Crystal record: Pu4As3P (Pm-3m)

This crystal was built from PuAs (Fm-3m) by replacing 25% of the As by P in an ordered pattern.

How was it computed?
Structure relaxed by PBEsol in a DFT program. Also run on that structure: the hybrid HSE06.

Computing times, on virtual CPUs of a shared AMD EPYC server
Method | k-points | One run
PBEsol | 7×7×7 | 1.7 min on 1 CPU
r2SCAN | 7×7×7 | 1.9 min on 1 CPU
HSE06 | 6×6×6 | 5.7 min on 16 CPUs
One run is the wall time to compute the 8-atom cell from scratch, at fixed geometry with those k-points, plus any analysis of its bands, orbitals and charges, which differs between methods.

The formation energy's elemental references include orthorhombic P. In compounds of U, Np and Pu the orbital moment opposes the spin and is usually the larger, so a spin moment doesn't compare with a measured moment. Several 5f metals to which DFT gives moments, such as δ-Pu and UAl2, really have no magnetic order. Spin-orbit coupling is strong in a 5f shell, and a method leaves it out unless its name or settings say otherwise. Energies that count from Pu use its fcc form with parallel spins, and not the stable α phase. PBEsol: Without a Hubbard U, the 5f levels lie too near the Fermi level, and PBEsol's volumes for magnetic 5f compounds are typically 4 to 5% below the measured ones. HSE06: A partly filled 5f shell can settle in one of several states, which need not be the lowest, nor the same in every cell. HSE06 tends to make a metal's bands too wide and its moments too large, so a GGA is often nearer to measurement. Bulk Pu4As3P was computed with parallel spins. At its relaxed geometry under PBEsol, the lower of two antiparallel starts ends about 70 meV per magnetic atom higher, and no other order was tried.

Where are the atoms?
data_Pu4As3P
_symmetry_space_group_name_H-M 'Pm-3m'
_symmetry_Int_Tables_number 221
_cell_length_a 5.719
_cell_length_b 5.719
_cell_length_c 5.719
_cell_angle_alpha 90
_cell_angle_beta 90
_cell_angle_gamma 90
loop_
_atom_site_label
_atom_site_fract_x
_atom_site_fract_y
_atom_site_fract_z
P1 0.5 0.5 0.5
As1 0 0 0.5
Pu1 0 0 0
Pu2 0 0.5 0.5

What is known of its stability?
At 0 K, PBEsol finds no imaginary vibration at the zone centre. Its PBEsol energy of mixing from PuAs and PuP in the Fm-3m structure is +11 meV/atom.

What does the calculation predict?
Property | Method and value
Formation energy (eV/atom) | PBEsol gives −1.184
Spin moment per atom (μB) | PBEsol gives 2.49, HSE06 gives 2.49
Volume per atom (Å³) | PBEsol gives 23.38
Bulk modulus (GPa) | PBEsol gives 84

It has no band gap in PBEsol, and the states at the Fermi level are mainly Pu f. It has none in HSE06 either. r2SCAN in a DFT program disagrees on the volume per atom, giving 25.28 Å³.